Computed properties of LaVSe4 (P-6m2)

LaVSe4 was built from BiVSe4 (P-6m2; itself made from WSe2 by substitution) by replacing Bi by La.

Method
Structure relaxed by PBE+D3(BJ) in the program GPAW. Also run on that structure: LDA (VASP). Relaxed separately: r2SCAN+rVV10 (our DFT code).

Computing times, on virtual CPUs of a shared Intel Xeon (Granite Rapids) server
Method | k-points | One run
PBE+D3(BJ) (GPAW) | 11×11×3 | not given
LDA (VASP) | 11×11×3 | not given
r2SCAN+rVV10 (our DFT code) | 11×11×3 | 1.9 min on 2 CPUs
HSE06 (our DFT code) | 6×6×2 | 2.7 min on 4 CPUs
One run is the wall time to compute the 6-atom cell from scratch, at fixed geometry with those k-points, plus any analysis of its bands, orbitals and charges, which differs between methods.

The cell's proportions changed by 31% as it relaxed. A machine-learned potential finds that this structure, once disturbed, distorts and gains at least 68 meV per atom. The density of states is a broadened average over interpolated bands, and can be 20% or more from the value at the Fermi level itself. The spins were started parallel, and another order may lie lower.

Properties
Formation energy (eV/atom): PBE+D3(BJ) gives −0.739, r2SCAN+rVV10 gives −0.953
Spin moment per atom (μB): PBE+D3(BJ) gives 0.33, r2SCAN+rVV10 gives 0.34, LDA gives 0.34
Volume per atom (Å³): PBE+D3(BJ) gives 24.62, r2SCAN+rVV10 gives 26.07
Density of states at E_F (states/eV per atom): PBE+D3(BJ) gives 0.64, r2SCAN+rVV10 gives 0.55, LDA gives 0.78

It has no band gap in PBE+D3(BJ), and the states at the Fermi level are mainly V d and Se p. With 15×15×4 k-points in place of 11×11×3, PBE+D3(BJ) gives a density of states at E_F of 0.56 states/eV per atom.

Structure
The crystal is hexagonal (P-6m2). Its primitive cell in extended XYZ format, in Å:
6
Lattice="3.9233 0 0 -1.9616 3.3976 0 0 0 11.0827" pbc="T T T"
V 1.962 1.133 5.541
Se 0 2.265 6.838
Se 1.962 1.133 1.872
Se 0 2.265 4.244
Se 1.962 1.133 9.21
La 0 2.265 0